Monoclinic SnCO4 from first principles

This crystal was derived from SnSiO4 (C2/m; itself made from SiO2 by substitution) by replacing Si by C.

Method
We optimised the atoms and lattice with plane-wave PBEsol in our DFT code, keeping the symmetry. We then ran the hybrid HSE06@PBE (GPAW) on the result. For comparison we relaxed it with the machine-learned potential SevenNet-0.

Computing times, on virtual CPUs of a shared Intel Xeon (Granite Rapids) server
Method | k-points | One run
PBEsol (our DFT code) | 6×6×4 | 74 s on 1 CPU
r2SCAN (our DFT code) | 6×6×4 | 34 s on 1 CPU
HSE06@PBE (GPAW) | 3×3×3 | not given
SevenNet-0 | n/a | under 1 s on 1 CPU
One run is the wall time to compute the 12-atom cell from scratch, at fixed geometry with those k-points, plus any analysis of its bands, orbitals and charges, which differs between methods.

A machine-learned potential finds that this structure, once disturbed, distorts and gains at least 144 meV per atom. The formation energy's elemental references include diamond-cubic C.

Structure
The crystal is monoclinic (C2/m). Its primitive cell in POSCAR format:
SnCO4
1.0
4.1415 2.6526 4.8019
4.1415 -2.6526 4.8019
-1.5072 0 -8.9711
O C Sn
8 2 2
Direct
0.1967 0.1967 0.4459
0.8033 0.8033 0.5541
0.1048 0.6855 0.0749
0.3145 0.8952 0.9251
0.8952 0.3145 0.9251
0.6855 0.1048 0.0749
0 0 0
0.5 0.5 0.5
0.0015 0.0015 0.154
0.9985 0.9985 0.846
0.5325 0.5325 0.3304
0.4675 0.4675 0.6696

Properties
Property | Method and value
Band gap (eV) | PBEsol gives 1.40, HSE06@PBE gives 3.23
Formation energy (eV/atom) | PBEsol gives −1.105, SevenNet-0 gives −1.127
Volume per atom (Å³) | PBEsol gives 13.23, SevenNet-0 gives 14.04
Harmonic-mean electron mass (m_e) | PBEsol gives 0.508
Highest TO phonon at Γ (cm⁻¹) | PBEsol gives 1113, SevenNet-0 gives 1078

In PBEsol the gap is direct; the valence edge is mainly O p; the conduction edge is mainly Sn s and O p.

Stability
At 0 K, PBEsol finds it unstable, with imaginary vibration at the zone centre (down to 297i cm⁻¹).